Relaxed structures: Cu2CdGeTe4

In Cu2CdGeTe4, one Cd atom in 4 was replaced by Er or Lu. All runs used one cell of 32 atoms, in which the atoms and the lattice relaxed.

Cu2CdGeTe4 (I-42m), relaxed in PBEsol (VASP):
{"group": "I-42m", "cell": {"a": 6.141, "c": 11.888}, "sites": [["Cd", "2a", 0, 0, 0], ["Cu", "4d", 0, 0.5, 0.25], ["Ge", "2b", 0, 0, 0.5], ["Te", "8i", 0.2372, 0.2372, 0.6388]]}

Lu substituting for Cd in Cu2CdGeTe4 (I-42m), 1 in 4, spin-polarized, relaxed in PBEsol (VASP):
{"group": "I-4m2", "cell": {"a": 8.732, "c": 23.849}, "sites": [["Cd", "2b", 0, 0, 0.5], ["Cd", "2c", 0, 0.5, 0.25], ["Cd", "2d", 0, 0.5, 0.75], ["Cu", "16j", 0.2471, 0.2508, 0.6263], ["Ge", "4e", 0, 0, 0.2504], ["Ge", "4f", 0, 0.5, 0.5009], ["Lu", "2a", 0, 0, 0], ["Te", "8i", 0, 0.238, 0.8185], ["Te", "8i", 0, 0.2383, 0.3192], ["Te", "8i", 0, 0.2605, 0.5702], ["Te", "8i", 0, 0.2645, 0.0718]]}
